Crystal record: Sn2LaTaO6 (C2/m)

This crystal was built from Ba2LaTaO6 (C2/m) by replacing Ba by Sn.

PBEsol: plane-wave DFT (VASP), gave the structure
HSE06@PBE: hybrid DFT (GPAW), at the PBEsol geometry
SevenNet-l3i5+D3(BJ): machine-learned potential, relaxed for itself

Computing times, on virtual CPUs of a shared server
Method | k-points | One run
PBEsol (VASP) | 6×6×5 | not given
HSE06@PBE (GPAW) | 3×3×3 | 6.1 min on 4 CPUs
SevenNet-l3i5+D3(BJ) | n/a | under 1 s on 1 CPU
One run is the wall time to compute the 10-atom cell from scratch, at fixed geometry with those k-points, plus any analysis of its bands, orbitals and charges, which differs between methods.

A machine-learned potential finds that this structure, once disturbed, distorts and gains at least 48 meV per atom.

{"space_group": "C2/m (No. 12)", "abc_angstrom": [9.856, 5.692, 6.528], "angles": [90, 123.16, 90], "sites": [["O", "8j", 0.0747, 0.2529, 0.3574], ["O", "4i", 0.281, 0, 0.2107], ["Sn", "4i", 0.2362, 0, 0.6626], ["La", "2a", 0, 0, 0], ["Ta", "2d", 0, 0.5, 0.5]]}

La has 6 O at 2.32 to 2.49 Å; Ta has 6 O at 1.94 to 2.03 Å; Sn has 4 O at 2.26 to 2.39 Å.

At 0 K, SevenNet-l3i5+D3(BJ) finds it unstable, with imaginary vibration at the zone centre (down to 76i cm⁻¹).

Property | Method and value
Band gap (eV) | PBEsol gives 1.46, HSE06@PBE gives 2.42
Formation energy (eV/atom) | PBEsol gives −2.367, SevenNet-l3i5+D3(BJ) gives −2.350
Volume per atom (Å³) | PBEsol gives 15.33, SevenNet-l3i5+D3(BJ) gives 15.57
Bulk modulus (GPa) | SevenNet-l3i5+D3(BJ) gives 91
Harmonic-mean electron mass (m_e) | PBEsol gives 0.409
Harmonic-mean hole mass (m_e) | PBEsol gives 0.97

In PBEsol the gap is indirect; the valence edge is mainly O p and Sn s; the conduction edge is mainly Sn p.